Relaxed structures: BaSO4

In BaSO4, every S atom was replaced by Se or Te. Each began in the structure of BaSO4, and the atoms and the lattice relaxed within its symmetry.

BaSO4 (F-43m), unstable to distortion according to a learned potential, relaxed in PBEsol (Quantum ESPRESSO):
{"group": "F-43m", "cell": {"a": 7.248}, "sites": [["Ba", "4b", 0, 0, 0.5], ["O", "16e", 0.1181, 0.1181, 0.1181], ["S", "4a", 0, 0, 0]]}

BaSeO4 (F-43m), unstable to distortion according to a learned potential, relaxed in PBEsol (Quantum ESPRESSO):
{"group": "F-43m", "cell": {"a": 7.549}, "sites": [["Ba", "4b", 0, 0, 0.5], ["O", "16e", 0.1261, 0.1261, 0.1261], ["Se", "4a", 0, 0, 0]]}

BaSeO4 (F-43m), held on the lattice of BaSO4, relaxed in PBEsol (Quantum ESPRESSO):
{"group": "F-43m", "cell": {"a": 7.248}, "sites": [["Ba", "4b", 0, 0, 0.5], ["O", "16e", 0.13, 0.13, 0.13], ["Se", "4a", 0, 0, 0]]}
